Relaxed structures: LiNb3O8

Hydrostatic pressure was applied to LiNb3O8. The atoms and the lattice relaxed at each pressure.

LiNb3O8 (Cm), at 2 GPa, relaxed in r2SCAN:
{"group": "Cm", "cell": {"a": 12.903, "b": 3.824, "c": 6.7, "beta": 107.9}, "sites": [["Li", "2a", 0.4991, 0.5, 0.9989], ["Nb", "2a", 0.0817, 0, 0.5607], ["Nb", "2a", 0.282, 0, 0.014], ["Nb", "2a", 0.3845, 0, 0.6135], ["O", "2a", 0.0446, 0.5, 0.5918], ["O", "2a", 0.0485, 0, 0.2898], ["O", "2a", 0.1331, 0, 0.9114], ["O", "2a", 0.238, 0, 0.6368], ["O", "2a", 0.3047, 0.5, 0.9882], ["O", "2a", 0.3163, 0, 0.3064], ["O", "2a", 0.4213, 0.5, 0.6036], ["O", "2a", 0.4262, 0, 0.9076]]}

LiNb3O8 (Cm), at 2 GPa, relaxed in PBEsol:
{"group": "Cm", "cell": {"a": 12.881, "b": 3.822, "c": 6.659, "beta": 107.63}, "sites": [["Li", "2a", 0.498, 0.5, 0.9984], ["Nb", "2a", 0.0824, 0, 0.5635], ["Nb", "2a", 0.282, 0, 0.0112], ["Nb", "2a", 0.3852, 0, 0.6112], ["O", "2a", 0.0448, 0.5, 0.5926], ["O", "2a", 0.0495, 0, 0.2905], ["O", "2a", 0.1326, 0, 0.9108], ["O", "2a", 0.2385, 0, 0.6377], ["O", "2a", 0.3041, 0.5, 0.9888], ["O", "2a", 0.3163, 0, 0.3063], ["O", "2a", 0.4216, 0.5, 0.6036], ["O", "2a", 0.4252, 0, 0.9082]]}

LiNb3O8 (Cm), at 4 GPa, relaxed in r2SCAN:
{"group": "Cm", "cell": {"a": 12.831, "b": 3.813, "c": 6.657, "beta": 107.94}, "sites": [["Li", "2a", 0.4975, 0.5, 0.9965], ["Nb", "2a", 0.082, 0, 0.559], ["Nb", "2a", 0.2814, 0, 0.0142], ["Nb", "2a", 0.3856, 0, 0.6151], ["O", "2a", 0.0452, 0.5, 0.5904], ["O", "2a", 0.0491, 0, 0.2867], ["O", "2a", 0.1318, 0, 0.9112], ["O", "2a", 0.2386, 0, 0.6394], ["O", "2a", 0.3049, 0.5, 0.9881], ["O", "2a", 0.3148, 0, 0.3077], ["O", "2a", 0.4216, 0.5, 0.6038], ["O", "2a", 0.4276, 0, 0.9107]]}

LiNb3O8 (Cm), at 4 GPa, relaxed in PBEsol:
{"group": "Cm", "cell": {"a": 12.807, "b": 3.811, "c": 6.615, "beta": 107.68}, "sites": [["Li", "2a", 0.4963, 0.5, 0.9959], ["Nb", "2a", 0.0827, 0, 0.5616], ["Nb", "2a", 0.2814, 0, 0.0116], ["Nb", "2a", 0.3863, 0, 0.613], ["O", "2a", 0.0455, 0.5, 0.5911], ["O", "2a", 0.05, 0, 0.2872], ["O", "2a", 0.1313, 0, 0.9107], ["O", "2a", 0.2392, 0, 0.6402], ["O", "2a", 0.3044, 0.5, 0.9886], ["O", "2a", 0.3147, 0, 0.3077], ["O", "2a", 0.422, 0.5, 0.6038], ["O", "2a", 0.4265, 0, 0.9113]]}

LiNb3O8 (Cm), at 8 GPa, relaxed in r2SCAN:
{"group": "Cm", "cell": {"a": 12.69, "b": 3.793, "c": 6.579, "beta": 108.0}, "sites": [["Li", "2a", 0.4943, 0.5, 0.9923], ["Nb", "2a", 0.0825, 0, 0.5554], ["Nb", "2a", 0.2801, 0, 0.0151], ["Nb", "2a", 0.3875, 0, 0.618], ["O", "2a", 0.0463, 0.5, 0.587], ["O", "2a", 0.0508, 0, 0.2808], ["O", "2a", 0.1293, 0, 0.9105], ["O", "2a", 0.2399, 0, 0.6446], ["O", "2a", 0.3058, 0.5, 0.9893], ["O", "2a", 0.3114, 0, 0.3105], ["O", "2a", 0.422, 0.5, 0.6032], ["O", "2a", 0.43, 0, 0.9162]]}

LiNb3O8 (Cm), at 8 GPa, relaxed in PBEsol:
{"group": "Cm", "cell": {"a": 12.665, "b": 3.791, "c": 6.535, "beta": 107.75}, "sites": [["Li", "2a", 0.4928, 0.5, 0.9913], ["Nb", "2a", 0.0834, 0, 0.5578], ["Nb", "2a", 0.28, 0, 0.0129], ["Nb", "2a", 0.3884, 0, 0.6162], ["O", "2a", 0.0468, 0.5, 0.5878], ["O", "2a", 0.0516, 0, 0.2808], ["O", "2a", 0.1288, 0, 0.9101], ["O", "2a", 0.2405, 0, 0.6453], ["O", "2a", 0.3053, 0.5, 0.9898], ["O", "2a", 0.311, 0, 0.3108], ["O", "2a", 0.4225, 0.5, 0.603], ["O", "2a", 0.429, 0, 0.917]]}
